Relaxed structures: HfZrO4

In HfZrO4, a fraction x of the Zr atoms was replaced by Sn. Every composition used one cell of 12 atoms with 2 of these sites, and the atoms and the lattice relaxed.

HfSnO4 (P-4m2), relaxed in PBE (VASP):
{"group": "P-4m2", "cell": {"a": 3.594, "c": 5.404}, "sites": [["Hf", "1a", 0, 0, 0], ["O", "2g", 0, 0.5, 0.3135], ["O", "2g", 0, 0.5, 0.8216], ["Sn", "1c", 0.5, 0.5, 0.5]]}
